Relaxed structures: InGaPSb

In InGaPSb, one Sb atom in 9 was replaced by As, Se or Te. All runs used one cell of 36 atoms, in which the atoms and the lattice relaxed.

InGaPSb (P3m1), relaxed in r2SCAN+D4:
{"group": "P3m1", "cell": {"a": 4.226, "c": 6.961}, "sites": [["Ga", "1c", "2/3", "1/3", 0.509], ["In", "1b", "1/3", "2/3", 0.9683], ["P", "1c", "2/3", "1/3", 0.849], ["Sb", "1b", "1/3", "2/3", 0.3737]]}

InGaPSb (P3m1), relaxed in HSEsol+SOC:
{"group": "P3m1", "cell": {"a": 4.201, "c": 6.921}, "sites": [["Ga", "1c", "2/3", "1/3", 0.5088], ["In", "1b", "1/3", "2/3", 0.9683], ["P", "1c", "2/3", "1/3", 0.8499], ["Sb", "1b", "1/3", "2/3", 0.373]]}

As substituting for Sb in InGaPSb (P3m1), 1 in 9, relaxed in r2SCAN:
{"group": "R3m", "cell": {"a": 12.674, "c": 20.865}, "sites": [["As", "3a", 0, 0, 0.0143], ["Ga", "9b", 0.2119, 0.1059, 0.0557], ["Ga", "9b", 0.2212, 0.1106, 0.7266], ["Ga", "9b", 0.2221, 0.111, 0.3917], ["In", "3a", 0, 0, 0.2117], ["In", "3a", 0, 0, 0.5452], ["In", "3a", 0, 0, 0.8845], ["In", "18c", 0.0001, 0.3321, 0.2113], ["P", "9b", 0.2204, 0.1102, 0.1698], ["P", "9b", 0.2209, 0.1104, 0.8405], ["P", "9b", 0.2219, 0.111, 0.5051], ["Sb", "3a", 0, 0, 0.3467], ["Sb", "3a", 0, 0, 0.6805], ["Sb", "18c", 0.0012, 0.3345, 0.6802]]}

As substituting for Sb in InGaPSb (P3m1), 1 in 9, relaxed in PBEsol:
{"group": "R3m", "cell": {"a": 12.626, "c": 20.774}, "sites": [["As", "3a", 0, 0, 0.0141], ["Ga", "9b", 0.2118, 0.1059, 0.0558], ["Ga", "9b", 0.2212, 0.1106, 0.7268], ["Ga", "9b", 0.2222, 0.1111, 0.3918], ["In", "3a", 0, 0, 0.2116], ["In", "3a", 0, 0, 0.545], ["In", "3a", 0, 0, 0.8845], ["In", "18c", 0.0001, 0.332, 0.2111], ["P", "9b", 0.2205, 0.1102, 0.17], ["P", "9b", 0.2209, 0.1104, 0.8408], ["P", "9b", 0.222, 0.111, 0.5053], ["Sb", "3a", 0, 0, 0.3466], ["Sb", "3a", 0, 0, 0.6802], ["Sb", "18c", 0.0012, 0.3344, 0.68]]}

As substituting for Sb in InGaPSb (P3m1), 1 in 9, relaxed in r2SCAN+D4:
{"group": "R3m", "cell": {"a": 12.625, "c": 20.792}, "sites": [["As", "3a", 0, 0, 0.0142], ["Ga", "9b", 0.2119, 0.1059, 0.0557], ["Ga", "9b", 0.2212, 0.1106, 0.7267], ["Ga", "9b", 0.2221, 0.1111, 0.3917], ["In", "3a", 0, 0, 0.2117], ["In", "3a", 0, 0, 0.5453], ["In", "3a", 0, 0, 0.8846], ["In", "18c", 0.0001, 0.3321, 0.2113], ["P", "9b", 0.2204, 0.1102, 0.1698], ["P", "9b", 0.2209, 0.1104, 0.8406], ["P", "9b", 0.2219, 0.111, 0.5051], ["Sb", "3a", 0, 0, 0.3466], ["Sb", "3a", 0, 0, 0.6805], ["Sb", "18c", 0.0012, 0.3345, 0.6801]]}

As substituting for Sb in InGaPSb (P3m1), 1 in 9, relaxed in HSE06:
{"group": "R3m", "cell": {"a": 12.677, "c": 20.871}, "sites": [["As", "3a", 0, 0, 0.014], ["Ga", "9b", 0.212, 0.106, 0.0557], ["Ga", "9b", 0.2212, 0.1106, 0.7266], ["Ga", "9b", 0.2221, 0.1111, 0.3917], ["In", "3a", 0, 0, 0.2117], ["In", "3a", 0, 0, 0.5451], ["In", "3a", 0, 0, 0.8843], ["In", "18c", 0.0001, 0.3321, 0.2112], ["P", "9b", 0.2205, 0.1102, 0.1701], ["P", "9b", 0.2209, 0.1105, 0.8407], ["P", "9b", 0.222, 0.111, 0.5054], ["Sb", "3a", 0, 0, 0.3465], ["Sb", "3a", 0, 0, 0.6803], ["Sb", "18c", 0.0012, 0.3345, 0.68]]}

As substituting for Sb in InGaPSb (P3m1), 1 in 9, relaxed in HSEsol+SOC:
{"group": "R3m", "cell": {"a": 12.551, "c": 20.675}, "sites": [["As", "3a", 0, 0, 0.0139], ["Ga", "9b", 0.2119, 0.106, 0.0556], ["Ga", "9b", 0.2212, 0.1106, 0.7266], ["Ga", "9b", 0.2221, 0.1111, 0.3916], ["In", "3a", 0, 0, 0.2118], ["In", "3a", 0, 0, 0.5452], ["In", "3a", 0, 0, 0.8845], ["In", "18c", 0.0001, 0.3321, 0.2113], ["P", "9b", 0.2205, 0.1103, 0.1701], ["P", "9b", 0.2209, 0.1104, 0.8408], ["P", "9b", 0.222, 0.111, 0.5054], ["Sb", "3a", 0, 0, 0.3464], ["Sb", "3a", 0, 0, 0.6802], ["Sb", "18c", 0.0012, 0.3344, 0.6799]]}

Se substituting for Sb in InGaPSb (P3m1), 1 in 9, relaxed in r2SCAN:
{"group": "R3m", "cell": {"a": 12.752, "c": 20.858}, "sites": [["Ga", "9b", 0.2199, 0.1099, 0.0571], ["Ga", "9b", 0.2214, 0.1107, 0.3923], ["Ga", "9b", 0.2218, 0.1109, 0.7264], ["In", "3a", 0, 0, 0.211], ["In", "3a", 0, 0, 0.5456], ["In", "3a", 0, 0, 0.8776], ["In", "18c", 0.0005, 0.3322, 0.2107], ["P", "9b", 0.2207, 0.1104, 0.1707], ["P", "9b", 0.2215, 0.1108, 0.5057], ["P", "9b", 0.222, 0.4439, 0.5073], ["Sb", "3a", 0, 0, 0.3467], ["Sb", "3a", 0, 0, 0.6814], ["Sb", "18c", 0.0001, 0.3346, 0.6801], ["Se", "3a", 0, 0, 0.0147]]}

Se substituting for Sb in InGaPSb (P3m1), 1 in 9, relaxed in PBEsol:
{"group": "R3m", "cell": {"a": 12.701, "c": 20.741}, "sites": [["Ga", "9b", 0.2194, 0.1097, 0.0567], ["Ga", "9b", 0.2214, 0.1107, 0.3922], ["Ga", "9b", 0.2217, 0.1108, 0.7266], ["In", "3a", 0, 0, 0.2111], ["In", "3a", 0, 0, 0.5455], ["In", "3a", 0, 0, 0.8775], ["In", "18c", 0.0006, 0.332, 0.2105], ["P", "9b", 0.2206, 0.1103, 0.1708], ["P", "9b", 0.2215, 0.1107, 0.506], ["P", "9b", 0.2219, 0.4438, 0.5078], ["Sb", "3a", 0, 0, 0.3467], ["Sb", "3a", 0, 0, 0.6814], ["Sb", "18c", 0.0013, 0.3335, 0.0133], ["Se", "3a", 0, 0, 0.0142]]}

Se substituting for Sb in InGaPSb (P3m1), 1 in 9, relaxed in r2SCAN+D4:
{"group": "R3m", "cell": {"a": 12.702, "c": 20.779}, "sites": [["Ga", "9b", 0.2198, 0.1099, 0.057], ["Ga", "9b", 0.2214, 0.1107, 0.3922], ["Ga", "9b", 0.2218, 0.1109, 0.7265], ["In", "3a", 0, 0, 0.211], ["In", "3a", 0, 0, 0.5457], ["In", "3a", 0, 0, 0.8779], ["In", "18c", 0.0005, 0.3321, 0.2107], ["P", "9b", 0.2208, 0.1104, 0.1706], ["P", "9b", 0.2215, 0.1107, 0.5058], ["P", "9b", 0.222, 0.444, 0.5074], ["Sb", "3a", 0, 0, 0.3466], ["Sb", "3a", 0, 0, 0.6814], ["Sb", "18c", 0.0001, 0.3346, 0.68], ["Se", "3a", 0, 0, 0.0146]]}

Se substituting for Sb in InGaPSb (P3m1), 1 in 9, relaxed in HSE06:
{"group": "R3m", "cell": {"a": 12.75, "c": 20.854}, "sites": [["Ga", "9b", 0.22, 0.11, 0.0572], ["Ga", "9b", 0.2216, 0.1108, 0.3923], ["Ga", "9b", 0.2218, 0.1109, 0.7263], ["In", "3a", 0, 0, 0.2112], ["In", "3a", 0, 0, 0.5453], ["In", "3a", 0, 0, 0.8771], ["In", "18c", 0.0005, 0.3323, 0.2106], ["P", "9b", 0.2207, 0.1104, 0.171], ["P", "9b", 0.2217, 0.1108, 0.5061], ["P", "9b", 0.222, 0.444, 0.5074], ["Sb", "3a", 0, 0, 0.3468], ["Sb", "3a", 0, 0, 0.681], ["Sb", "18c", 0.0002, 0.3347, 0.6798], ["Se", "3a", 0, 0, 0.0148]]}

Te substituting for Sb in InGaPSb (P3m1), 1 in 9, relaxed in r2SCAN:
{"group": "R3m", "cell": {"a": 12.814, "c": 20.93}, "sites": [["Ga", "9b", 0.218, 0.436, 0.7262], ["Ga", "9b", 0.2211, 0.1106, 0.3925], ["Ga", "9b", 0.2221, 0.4442, 0.3919], ["In", "3a", 0, 0, 0.2108], ["In", "3a", 0, 0, 0.5452], ["In", "3a", 0, 0, 0.8713], ["In", "18c", 0, 0.3341, 0.8776], ["P", "9b", 0.2215, 0.4429, 0.506], ["P", "9b", 0.2217, 0.1109, 0.5061], ["P", "9b", 0.2222, 0.1111, 0.1723], ["Sb", "3a", 0, 0, 0.3468], ["Sb", "3a", 0, 0, 0.6812], ["Sb", "18c", 0.0017, 0.3346, 0.0134], ["Te", "3a", 0, 0, 0.0137]]}

Te substituting for Sb in InGaPSb (P3m1), 1 in 9, relaxed in PBEsol:
{"group": "R3m", "cell": {"a": 12.76, "c": 20.812}, "sites": [["Ga", "9b", 0.2182, 0.4364, 0.7259], ["Ga", "9b", 0.2211, 0.1105, 0.3925], ["Ga", "9b", 0.2221, 0.4442, 0.3919], ["In", "3a", 0, 0, 0.2107], ["In", "3a", 0, 0, 0.5453], ["In", "3a", 0, 0, 0.8713], ["In", "18c", 0.0001, 0.3342, 0.8775], ["P", "9b", 0.2214, 0.4428, 0.5063], ["P", "9b", 0.2216, 0.1108, 0.5064], ["P", "9b", 0.222, 0.111, 0.1725], ["Sb", "3a", 0, 0, 0.3467], ["Sb", "3a", 0, 0, 0.6813], ["Sb", "18c", 0.0018, 0.3347, 0.0133], ["Te", "3a", 0, 0, 0.0134]]}

Te substituting for Sb in InGaPSb (P3m1), 1 in 9, relaxed in r2SCAN+D4:
{"group": "R3m", "cell": {"a": 12.764, "c": 20.852}, "sites": [["Ga", "9b", 0.218, 0.4361, 0.7261], ["Ga", "9b", 0.221, 0.1105, 0.3926], ["Ga", "9b", 0.2221, 0.4441, 0.392], ["In", "3a", 0, 0, 0.2108], ["In", "3a", 0, 0, 0.5454], ["In", "3a", 0, 0, 0.8714], ["In", "18c", 0.0001, 0.3342, 0.8776], ["P", "9b", 0.2215, 0.4429, 0.5061], ["P", "9b", 0.2217, 0.1109, 0.5062], ["P", "9b", 0.222, 0.111, 0.1723], ["Sb", "3a", 0, 0, 0.3467], ["Sb", "3a", 0, 0, 0.6813], ["Sb", "18c", 0.0018, 0.3347, 0.0133], ["Te", "3a", 0, 0, 0.0135]]}

Te substituting for Sb in InGaPSb (P3m1), 1 in 9, relaxed in HSE06:
{"group": "R3m", "cell": {"a": 12.798, "c": 20.938}, "sites": [["Ga", "9b", 0.2181, 0.4363, 0.7263], ["Ga", "9b", 0.2211, 0.1106, 0.3928], ["Ga", "9b", 0.2222, 0.4444, 0.3922], ["In", "3a", 0, 0, 0.2109], ["In", "3a", 0, 0, 0.5451], ["In", "3a", 0, 0, 0.8711], ["In", "18c", 0.0001, 0.3341, 0.8775], ["P", "9b", 0.2214, 0.4427, 0.5062], ["P", "9b", 0.2217, 0.1109, 0.5063], ["P", "9b", 0.222, 0.111, 0.1725], ["Sb", "3a", 0, 0, 0.3466], ["Sb", "3a", 0, 0, 0.6808], ["Sb", "18c", 0.0018, 0.3349, 0.0131], ["Te", "3a", 0, 0, 0.0134]]}
